Relaxed structures: ZnAl2P2I2

Biaxial strain was applied to ZnAl2P2I2 in the (001) plane. Positive strain is tensile. Indices refer to the conventional cell of the ordered crystal (C2). The atoms and the rest of the lattice relaxed, so that the only stress is the imposed one.

ZnAl2P2I2 (C2), -2% biaxial strain in the (001) plane, relaxed in PBE (VASP):
{"group": "C2", "cell": {"a": 7.861, "b": 11.364, "c": 5.813, "beta": 131.35}, "sites": [["Al", "2a", 0, 0.5154, 0], ["Al", "2b", 0, 0.6976, 0.5], ["I", "4c", 0.2381, 0.3641, 0.4872], ["P", "4c", 0.2387, 0.6325, 0.0003], ["Zn", "2a", 0, 0.0438, 0]]}

ZnAl2P2I2 (C2), -1% biaxial strain in the (001) plane, relaxed in PBE (VASP):
{"group": "C2", "cell": {"a": 7.941, "b": 11.48, "c": 5.804, "beta": 131.86}, "sites": [["Al", "2a", 0, 0.5162, 0], ["Al", "2b", 0, 0.6986, 0.5], ["I", "4c", 0.2397, 0.364, 0.4881], ["P", "4c", 0.2398, 0.6311, 0.0027], ["Zn", "2a", 0, 0.0451, 0]]}

ZnAl2P2I2 (C2), +1% biaxial strain in the (001) plane, relaxed in PBE (VASP):
{"group": "C2", "cell": {"a": 8.102, "b": 11.712, "c": 5.798, "beta": 132.75}, "sites": [["Al", "2a", 0, 0.5174, 0], ["Al", "2b", 0, 0.7001, 0.5], ["I", "4c", 0.2432, 0.3639, 0.4892], ["P", "4c", 0.241, 0.6284, 0.0058], ["Zn", "2a", 0, 0.048, 0]]}

ZnAl2P2I2 (C2), +2% biaxial strain in the (001) plane, relaxed in PBE (VASP):
{"group": "C2", "cell": {"a": 8.182, "b": 11.828, "c": 5.8, "beta": 133.18}, "sites": [["Al", "2a", 0, 0.518, 0], ["Al", "2b", 0, 0.7006, 0.5], ["I", "4c", 0.2451, 0.364, 0.4896], ["P", "4c", 0.2415, 0.6272, 0.007], ["Zn", "2a", 0, 0.049, 0]]}

ZnAl2P2I2 (C2), +2% biaxial strain in the (001) plane, other dimensions held, relaxed in PBE (VASP):
{"group": "C2", "cell": {"a": 8.182, "b": 11.828, "c": 5.852, "beta": 132.88}, "sites": [["Al", "2a", 0, 0.517, 0], ["Al", "2b", 0, 0.7002, 0.5], ["I", "4c", 0.2443, 0.3641, 0.4864], ["P", "4c", 0.238, 0.6271, 0.0011], ["Zn", "2a", 0, 0.0506, 0]]}
